Relaxed structures: HfNiCuAl

In HfNiCuAl, every Hf atom was replaced by Sc or Ti. Each began in the structure of HfNiCuAl, and the atoms and the lattice relaxed within its symmetry.

ScNiCuAl (P-3m1), relaxed in PBEsol:
{"group": "P-3m1", "cell": {"a": 4.118, "c": 7.938}, "sites": [["Al", "1a", 0, 0, 0], ["Al", "1b", 0, 0, 0.5], ["Cu", "2d", "1/3", "2/3", 0.5838], ["Ni", "2d", "1/3", "2/3", 0.9169], ["Sc", "2d", "1/3", "2/3", 0.2402]]}

ScNiCuAl (P-3m1), relaxed in r2SCAN+rVV10:
{"group": "P-3m1", "cell": {"a": 4.117, "c": 8.005}, "sites": [["Al", "1a", 0, 0, 0], ["Al", "1b", 0, 0, 0.5], ["Cu", "2d", "1/3", "2/3", 0.5828], ["Ni", "2d", "1/3", "2/3", 0.9176], ["Sc", "2d", "1/3", "2/3", 0.24]]}

ScNiCuAl (P-3m1), relaxed in HSE06:
{"group": "P-3m1", "cell": {"a": 4.137, "c": 8.105}, "sites": [["Al", "1a", 0, 0, 0], ["Al", "1b", 0, 0, 0.5], ["Cu", "2d", "1/3", "2/3", 0.5825], ["Ni", "2d", "1/3", "2/3", 0.9197], ["Sc", "2d", "1/3", "2/3", 0.2372]]}

TiNiCuAl (P-3m1), relaxed in PBEsol:
{"group": "P-3m1", "cell": {"a": 4.042, "c": 7.527}, "sites": [["Al", "1a", 0, 0, 0], ["Al", "1b", 0, 0, 0.5], ["Cu", "2d", "1/3", "2/3", 0.5868], ["Ni", "2d", "1/3", "2/3", 0.9138], ["Ti", "2d", "1/3", "2/3", 0.2382]]}

TiNiCuAl (P-3m1), relaxed in r2SCAN+rVV10:
{"group": "P-3m1", "cell": {"a": 4.041, "c": 7.555}, "sites": [["Al", "1a", 0, 0, 0], ["Al", "1b", 0, 0, 0.5], ["Cu", "2d", "1/3", "2/3", 0.5865], ["Ni", "2d", "1/3", "2/3", 0.9137], ["Ti", "2d", "1/3", "2/3", 0.238]]}

TiNiCuAl (P-3m1), relaxed in HSE06:
{"group": "P-3m1", "cell": {"a": 4.058, "c": 7.576}, "sites": [["Al", "1a", 0, 0, 0], ["Al", "1b", 0, 0, 0.5], ["Cu", "2d", "1/3", "2/3", 0.5863], ["Ni", "2d", "1/3", "2/3", 0.9149], ["Ti", "2d", "1/3", "2/3", 0.2349]]}

TiNiCuAl (P-3m1), held on the lattice of HfNiCuAl, relaxed in r2SCAN:
{"group": "P-3m1", "cell": {"a": 4.116, "c": 7.958}, "sites": [["Al", "1a", 0, 0, 0], ["Al", "1b", 0, 0, 0.5], ["Cu", "2d", "1/3", "2/3", 0.5878], ["Ni", "2d", "1/3", "2/3", 0.915], ["Ti", "2d", "1/3", "2/3", 0.2346]]}

TiNiCuAl (P-3m1), held on the lattice of HfNiCuAl, relaxed in PBEsol:
{"group": "P-3m1", "cell": {"a": 4.108, "c": 7.894}, "sites": [["Al", "1a", 0, 0, 0], ["Al", "1b", 0, 0, 0.5], ["Cu", "2d", "1/3", "2/3", 0.5884], ["Ni", "2d", "1/3", "2/3", 0.9149], ["Ti", "2d", "1/3", "2/3", 0.2353]]}

TiNiCuAl (P-3m1), held on the lattice of HfNiCuAl, relaxed in r2SCAN+rVV10:
{"group": "P-3m1", "cell": {"a": 4.105, "c": 7.931}, "sites": [["Al", "1a", 0, 0, 0], ["Al", "1b", 0, 0, 0.5], ["Cu", "2d", "1/3", "2/3", 0.5879], ["Ni", "2d", "1/3", "2/3", 0.9147], ["Ti", "2d", "1/3", "2/3", 0.235]]}

TiNiCuAl (P-3m1), held on the lattice of HfNiCuAl, relaxed in HSE06:
{"group": "P-3m1", "cell": {"a": 4.13, "c": 7.992}, "sites": [["Al", "1a", 0, 0, 0], ["Al", "1b", 0, 0, 0.5], ["Cu", "2d", "1/3", "2/3", 0.5888], ["Ni", "2d", "1/3", "2/3", 0.9168], ["Ti", "2d", "1/3", "2/3", 0.2302]]}
